Relaxed structures: NaYbSe2

Superlattices of NaYbSe2 and KYbSe2 were built with (0001) interfaces. Each has n planes of Na and then n of K, and n was varied. Each stands free: its atoms and lattice relaxed, so the two kinds of layer share one in-plane lattice. The two pure crystals are given unstrained, in the same structure.

KNaYb2Se4 (P-6m2), 1 + 1 superlattice, relaxed in PBEsol (VASP):
{"group": "P-6m2", "cell": {"a": 4.04, "c": 14.622}, "sites": [["K", "1a", 0, 0, 0], ["Na", "1d", "1/3", "2/3", 0.5], ["Se", "2g", 0, 0, 0.367], ["Se", "2h", "1/3", "2/3", 0.1542], ["Yb", "2i", "2/3", "1/3", 0.2605]]}

KNaYb2Se4 (P-6m2), 1 + 1 superlattice, relaxed in r2SCAN (VASP):
{"group": "P-6m2", "cell": {"a": 4.077, "c": 14.723}, "sites": [["K", "1a", 0, 0, 0], ["Na", "1d", "1/3", "2/3", 0.5], ["Se", "2g", 0, 0, 0.367], ["Se", "2h", "1/3", "2/3", 0.1551], ["Yb", "2i", "2/3", "1/3", 0.2609]]}

KNaYb2Se4 (P-3m1), 2 + 2 superlattice, relaxed in PBEsol (VASP):
{"group": "P-3m1", "cell": {"a": 4.04, "c": 29.244}, "sites": [["K", "2d", "1/3", "2/3", 0.8698], ["Na", "2d", "1/3", "2/3", 0.3802], ["Se", "2d", "1/3", "2/3", 0.0531], ["Se", "2d", "1/3", "2/3", 0.2073], ["Se", "2d", "1/3", "2/3", 0.5533], ["Se", "2d", "1/3", "2/3", 0.6863], ["Yb", "1a", 0, 0, 0], ["Yb", "1b", 0, 0, 0.5], ["Yb", "2c", 0, 0, 0.2604]]}

KNaYb2Se4 (P-3m1), 2 + 2 superlattice, relaxed in r2SCAN (VASP):
{"group": "P-3m1", "cell": {"a": 4.077, "c": 29.45}, "sites": [["K", "2d", "1/3", "2/3", 0.8696], ["Na", "2d", "1/3", "2/3", 0.3805], ["Se", "2d", "1/3", "2/3", 0.0529], ["Se", "2d", "1/3", "2/3", 0.208], ["Se", "2d", "1/3", "2/3", 0.553], ["Se", "2d", "1/3", "2/3", 0.686], ["Yb", "1a", 0, 0, 0], ["Yb", "1b", 0, 0, 0.5], ["Yb", "2c", 0, 0, 0.2609]]}
